Relaxed structures: ScBi2AlO6

Biaxial strain was applied to ScBi2AlO6 in the (0001) plane. Positive strain is tensile. The atoms and the rest of the lattice relaxed, so that the only stress is the imposed one.

ScBi2AlO6 (R3), relaxed in PBE (GPAW):
{"group": "R3", "cell": {"a": 5.606, "c": 14.084}, "sites": [["Al", "3a", 0, 0, 0.7161], ["Bi", "3a", 0, 0, 0.0011], ["Bi", "3a", 0, 0, 0.4996], ["O", "9b", 0.1062, 0.336, 0.7832], ["O", "9b", 0.1176, 0.7549, 0.2899], ["Sc", "3a", 0, 0, 0.2208]]}

ScBi2AlO6 (R3), relaxed in SCAN (VASP):
{"group": "R3", "cell": {"a": 5.547, "c": 13.84}, "sites": [["Al", "3a", 0, 0, 0.7161], ["Bi", "3a", 0, 0, 0.4972], ["Bi", "3a", 0, 0, 0.9983], ["O", "9b", 0.1036, 0.3341, 0.7839], ["O", "9b", 0.1161, 0.7516, 0.2911], ["Sc", "3a", 0, 0, 0.2203]]}

ScBi2AlO6 (R3), +1% biaxial strain in the (0001) plane, relaxed in PBE (GPAW):
{"group": "R3", "cell": {"a": 5.661, "c": 14.025}, "sites": [["Al", "3a", 0, 0, 0.2835], ["Bi", "3a", 0, 0, 0.4995], ["Bi", "3a", 0, 0, 0.9983], ["O", "9b", 0.0034, 0.4414, 0.5504], ["O", "9b", 0.0302, 0.5778, 0.044], ["Sc", "3a", 0, 0, 0.7786]]}

ScBi2AlO6 (R3), +1% biaxial strain in the (0001) plane, relaxed in PBEsol (VASP):
{"group": "R3", "cell": {"a": 5.594, "c": 13.695}, "sites": [["Al", "3a", 0, 0, 0.7166], ["Bi", "3a", 0, 0, 0.4954], ["Bi", "3a", 0, 0, 0.9966], ["O", "9b", 0.1007, 0.3351, 0.7847], ["O", "9b", 0.1127, 0.7483, 0.291], ["Sc", "3a", 0, 0, 0.2212]]}

ScBi2AlO6 (R3), +1% biaxial strain in the (0001) plane, relaxed in SCAN (VASP):
{"group": "R3", "cell": {"a": 5.602, "c": 13.759}, "sites": [["Al", "3a", 0, 0, 0.2835], ["Bi", "3a", 0, 0, 0.0014], ["Bi", "3a", 0, 0, 0.5023], ["O", "9b", 0.0015, 0.4377, 0.5496], ["O", "9b", 0.0322, 0.5822, 0.0427], ["Sc", "3a", 0, 0, 0.779]]}

ScBi2AlO6 (R3), +2% biaxial strain in the (0001) plane, relaxed in PBE (GPAW) (doubtful):
{"group": "R3", "cell": {"a": 5.717, "c": 13.983}, "sites": [["Al", "3a", 0, 0, 0.7169], ["Bi", "3a", 0, 0, 0.0027], ["Bi", "3a", 0, 0, 0.5017], ["O", "9b", 0.1111, 0.3375, 0.7825], ["O", "9b", 0.1218, 0.7574, 0.2887], ["Sc", "3a", 0, 0, 0.2221]]}

ScBi2AlO6 (R3), +2% biaxial strain in the (0001) plane, relaxed in PBEsol (VASP):
{"group": "R3", "cell": {"a": 5.649, "c": 13.609}, "sites": [["Al", "3a", 0, 0, 0.717], ["Bi", "3a", 0, 0, 0.4959], ["Bi", "3a", 0, 0, 0.9967], ["O", "9b", 0.101, 0.3358, 0.7847], ["O", "9b", 0.1127, 0.7472, 0.2905], ["Sc", "3a", 0, 0, 0.2218]]}

ScBi2AlO6 (R3), +2% biaxial strain in the (0001) plane, relaxed in SCAN (VASP):
{"group": "R3", "cell": {"a": 5.658, "c": 13.699}, "sites": [["Al", "3a", 0, 0, 0.7169], ["Bi", "3a", 0, 0, 0.4985], ["Bi", "3a", 0, 0, 0.9992], ["O", "9b", 0.106, 0.3355, 0.7835], ["O", "9b", 0.118, 0.7515, 0.2901], ["Sc", "3a", 0, 0, 0.2216]]}

ScBi2AlO6 (R3), +3% biaxial strain in the (0001) plane, relaxed in PBE (GPAW) (doubtful):
{"group": "R3", "cell": {"a": 5.773, "c": 13.96}, "sites": [["Al", "3a", 0, 0, 0.7172], ["Bi", "3a", 0, 0, 0.004], ["Bi", "3a", 0, 0, 0.503], ["O", "9b", 0.1154, 0.3384, 0.7819], ["O", "9b", 0.1258, 0.7607, 0.288], ["Sc", "3a", 0, 0, 0.2227]]}

ScBi2AlO6 (R3), +3% biaxial strain in the (0001) plane, relaxed in PBEsol (VASP):
{"group": "R3", "cell": {"a": 5.705, "c": 13.533}, "sites": [["Al", "3a", 0, 0, 0.7174], ["Bi", "3a", 0, 0, 0.4964], ["Bi", "3a", 0, 0, 0.997], ["O", "9b", 0.1018, 0.3366, 0.7845], ["O", "9b", 0.1132, 0.7466, 0.29], ["Sc", "3a", 0, 0, 0.2224]]}

ScBi2AlO6 (R3), +3% biaxial strain in the (0001) plane, relaxed in SCAN (VASP):
{"group": "R3", "cell": {"a": 5.713, "c": 13.65}, "sites": [["Al", "3a", 0, 0, 0.7173], ["Bi", "3a", 0, 0, 0.4996], ["Bi", "3a", 0, 0, 0.9999], ["O", "9b", 0.1086, 0.3363, 0.7832], ["O", "9b", 0.1199, 0.7528, 0.2895], ["Sc", "3a", 0, 0, 0.2219]]}

ScBi2AlO6 (R3), +3% biaxial strain in the (0001) plane, other dimensions held, relaxed in PBE (GPAW):
{"group": "R3", "cell": {"a": 5.773, "c": 14.091}, "sites": [["Al", "3a", 0, 0, 0.717], ["Bi", "3a", 0, 0, 0.0056], ["Bi", "3a", 0, 0, 0.5046], ["O", "9b", 0.1188, 0.3383, 0.7813], ["O", "9b", 0.1292, 0.7647, 0.2877], ["Sc", "3a", 0, 0, 0.2226]]}

ScBi2AlO6 (R3), +3% biaxial strain in the (0001) plane, other dimensions held, relaxed in PBEsol (VASP):
{"group": "R3", "cell": {"a": 5.705, "c": 13.787}, "sites": [["Al", "3a", 0, 0, 0.7169], ["Bi", "3a", 0, 0, 0.0003], ["Bi", "3a", 0, 0, 0.4992], ["O", "9b", 0.1051, 0.337, 0.7833], ["O", "9b", 0.1164, 0.7508, 0.2894], ["Sc", "3a", 0, 0, 0.2222]]}

ScBi2AlO6 (R3), +3% biaxial strain in the (0001) plane, other dimensions held, relaxed in SCAN (VASP):
{"group": "R3", "cell": {"a": 5.713, "c": 13.841}, "sites": [["Al", "3a", 0, 0, 0.7169], ["Bi", "3a", 0, 0, 0.0025], ["Bi", "3a", 0, 0, 0.5016], ["O", "9b", 0.1122, 0.3366, 0.7822], ["O", "9b", 0.1237, 0.7571, 0.289], ["Sc", "3a", 0, 0, 0.2223]]}
